Relaxed structures: In3GaO6

Biaxial strain was applied to In3GaO6 in the (0001) plane. Positive strain is tensile. The atoms and the rest of the lattice relaxed, so that the only stress is the imposed one.

In3GaO6 (R3), -0.8% biaxial strain in the (0001) plane, relaxed in PBEsol (Quantum ESPRESSO):
{"group": "R3", "cell": {"a": 5.337, "c": 14.305}, "sites": [["Ga", "3a", 0, 0, 0.148], ["In", "3a", 0, 0, 0.3613], ["In", "3a", 0, 0, 0.6426], ["In", "3a", 0, 0, 0.8573], ["O", "9b", 0.0072, 0.2899, 0.246], ["O", "9b", 0.0108, 0.6379, 0.4176]]}

In3GaO6 (R3), -1.6% biaxial strain in the (0001) plane, relaxed in PBEsol (Quantum ESPRESSO):
{"group": "R3", "cell": {"a": 5.294, "c": 14.423}, "sites": [["Ga", "3a", 0, 0, 0.8514], ["In", "3a", 0, 0, 0.1435], ["In", "3a", 0, 0, 0.3567], ["In", "3a", 0, 0, 0.6393], ["O", "9b", 0.0395, 0.6958, 0.9157], ["O", "9b", 0.0505, 0.3765, 0.4207]]}

In3GaO6 (R3), -2.4% biaxial strain in the (0001) plane, relaxed in PBEsol (Quantum ESPRESSO):
{"group": "R3", "cell": {"a": 5.251, "c": 14.542}, "sites": [["Ga", "3a", 0, 0, 0.1492], ["In", "3a", 0, 0, 0.3601], ["In", "3a", 0, 0, 0.6441], ["In", "3a", 0, 0, 0.8557], ["O", "9b", 0.0076, 0.2906, 0.2459], ["O", "9b", 0.01, 0.6372, 0.4177]]}

In3GaO6 (R3), -2.4% biaxial strain in the (0001) plane, other dimensions held, relaxed in PBEsol (Quantum ESPRESSO):
{"group": "R3", "cell": {"a": 5.251, "c": 14.185}, "sites": [["Ga", "3a", 0, 0, 0.1483], ["In", "3a", 0, 0, 0.362], ["In", "3a", 0, 0, 0.6429], ["In", "3a", 0, 0, 0.8576], ["O", "9b", 0.008, 0.2898, 0.2458], ["O", "9b", 0.0102, 0.6362, 0.4172]]}
